Relaxed structures: BaSe

Films of BaSe with (001) faces were cut to different thicknesses. Each has the bulk's composition, and bare surfaces. The in-plane lattice was held at the bulk's, and all atoms relaxed.

The (001) surface of BaSe (Fm-3m), 6.6 Å film, relaxed in PBEsol (VASP):
4
Lattice="4.6518 0 0 0 4.6518 0 0 0 16.2788" pbc="T T F"
Se 0 0 6.539
Ba 2.326 2.326 6.563
Ba 0 0 9.715
Se 2.326 2.326 9.74

The (001) surface of BaSe (Fm-3m), 9.8 Å film, relaxed in PBEsol (VASP):
6
Lattice="4.6518 0 0 0 4.6518 0 0 0 19.5576" pbc="T T F"
Se 0 0 6.518
Ba 2.326 2.326 6.557
Ba 0 0 9.779
Se 2.326 2.326 9.779
Se 0 0 13.04
Ba 2.326 2.326 13

The (001) surface of BaSe (Fm-3m), 13.1 Å film, relaxed in PBEsol (VASP):
8
Lattice="4.6518 0 0 0 4.6518 0 0 0 22.8364" pbc="T T F"
Se 0 0 6.519
Ba 2.326 2.326 6.55
Ba 0 0 9.767
Se 2.326 2.326 9.762
Se 0 0 13.074
Ba 2.326 2.326 13.07
Ba 0 0 16.286
Se 2.326 2.326 16.318

The (001) surface of BaSe (Fm-3m), 16.4 Å film, relaxed in PBEsol (VASP):
10
Lattice="4.6518 0 0 0 4.6518 0 0 0 26.1153" pbc="T T F"
Se 0 0 6.511
Ba 2.326 2.326 6.546
Ba 0 0 9.761
Se 2.326 2.326 9.761
Se 0 0 13.058
Ba 2.326 2.326 13.058
Ba 0 0 16.355
Se 2.326 2.326 16.354
Se 0 0 19.604
Ba 2.326 2.326 19.569
